Monoclinic La2IrFeO6 from first principles

The starting structure is that of MgLa2RhO6 (P21/c), with Mg replaced by Fe, and Rh replaced by Ir.

Method
VASP relaxed the atoms and the lattice in PBE+U, with PBE PAW potentials (O, Fe_pv, La, Ir), a 520 eV cutoff, Gaussian smearing of 0.05 eV, U = 5.3 eV on Fe d and 5×4×3 k-points along the computed cell's own vectors. r2SCAN was run once at that geometry, with no U, from the same starting spins. The spins are collinear and spin–orbit coupling is left out, so no moment has an orbital part. An atom's moment is the part within a sphere round it, so the atoms' moments needn't add up to the cell's. In a test, such moments on V to Ni lay typically 0.2 to 0.4 μB from measured ordered moments. In a test, a search of spin orders like the one below ended with antiparallel spins for three in four known antiferromagnets, and with parallel ones for seven in eight ferromagnets.

Computing times, on virtual CPUs of a shared Intel Xeon server
Method | k-points | Work | Runs | Total CPU time
PBE+U (VASP) | 5×4×3 | 1 cell of 20 atoms, relaxed | 4 | 2.5 h
r2SCAN (VASP) | 5×4×3 | 1 cell of 20 atoms, fixed geometry | 1 | 98 min
A total includes any relaxation, mostly from another method's geometry, and further runs for band edges, spin states, other properties or references, whose cells and meshes can differ.

The PBE+U formation energy is against the pure elements, each relaxed by the same method but with no U on Fe. It includes the fitted corrections of Wang et al. (2021) that the Materials Project uses: −0.687 eV for each O and −2.256 eV for each Fe. In a test on known compounds, such values lay typically 0.05 eV per atom from measured enthalpies, and over 0.18 in one case of ten. It doesn't show whether the crystal is stable against other compounds.

Results
Property | Method and value
Net spin moment of the 20-atom cell | PBE+U gives 10.00 μB, r2SCAN gives 10.01 μB
Formation energy | PBE+U gives −2.650 eV/atom
Volume | PBE+U gives 12.73 Å³ per atom

In PBE+U the state given has parallel spins, and a gap at the computed k-points. Its spins started with sizes of 5 μB on Fe and 1 μB on Ir. The crystal was first relaxed from a start with parallel spins, and one other pattern of signs was then tried at that geometry. The first state is the one given. The other had antiparallel spins that cancel, and lay 2 meV per atom of Fe above it. So small a difference leaves the true order open. The relaxation kept the symmetry of the atoms and their starting spins. Any distortions of under 0.02 Å were then averaged out.

Structure
The crystal is monoclinic, P21/c (No. 14), with a = 5.575 Å, b = 5.751 Å, c = 9.679 Å, β = 124.9°. These and the sites are of the conventional cell, and the computed one has 20 atoms.

Element | Site | Position | Spin moment in PBE+U (μB) | Spin moment in r2SCAN (μB)
O | 4e | 0.3439, 0.4758, 0.2535 | 0.08 | 0.10
O | 4e | 0.7472, 0.2912, 0.0479 | 0.08 | 0.10
O | 4e | 0.1571, 0.2987, 0.4531 | 0.08 | 0.10
Fe | 2b | 1/2, 0, 0 | 4.20 | 4.00
La | 4e | 0.2374, 0.0543, 0.2501 | 0.01 | 0.00
Ir | 2c | 0, 0, 1/2 | 0.20 | 0.26